Relaxed structures: HgO

In HgO, every Hg atom was replaced by Zn or Cd. Each began in the structure of HgO, and the atoms and the lattice relaxed within its symmetry.

HgO (P3121), relaxed in PBE+D3(BJ) (GPAW):
{"group": "P3_121", "cell": {"a": 3.638, "c": 8.803}, "sites": [["Hg", "3b", 0, 0.7549, "1/6"], ["O", "3a", 0, 0.463, "2/3"]]}

HgO (P3121), relaxed in PBE+D4 (VASP):
{"group": "P3_121", "cell": {"a": 3.648, "c": 8.818}, "sites": [["Hg", "3b", 0, 0.7562, "1/6"], ["O", "3a", 0, 0.4616, "2/3"]]}

HgO (P3121), relaxed in LDA (SIESTA):
{"group": "P3_121", "cell": {"a": 3.389, "c": 8.413}, "sites": [["Hg", "3b", 0, 0.6927, "1/6"], ["O", "3a", 0, 0.5418, "2/3"]]}

CdO (started in Fm-3m), relaxed in PBE+D4 (VASP):
{"group": "R-3m", "cell": {"a": 3.352, "c": 8.215}, "sites": [["Cd", "3a", 0, 0, 0], ["O", "3b", 0, 0, 0.5]]}

CdO (P3121), held on the lattice of HgO, relaxed in PBE+D3(BJ) (GPAW):
{"group": "P3_121", "cell": {"a": 3.638, "c": 8.803}, "sites": [["Cd", "3b", 0, 0.5056, "1/6"], ["O", "3a", 0, 0.5004, "2/3"]]}
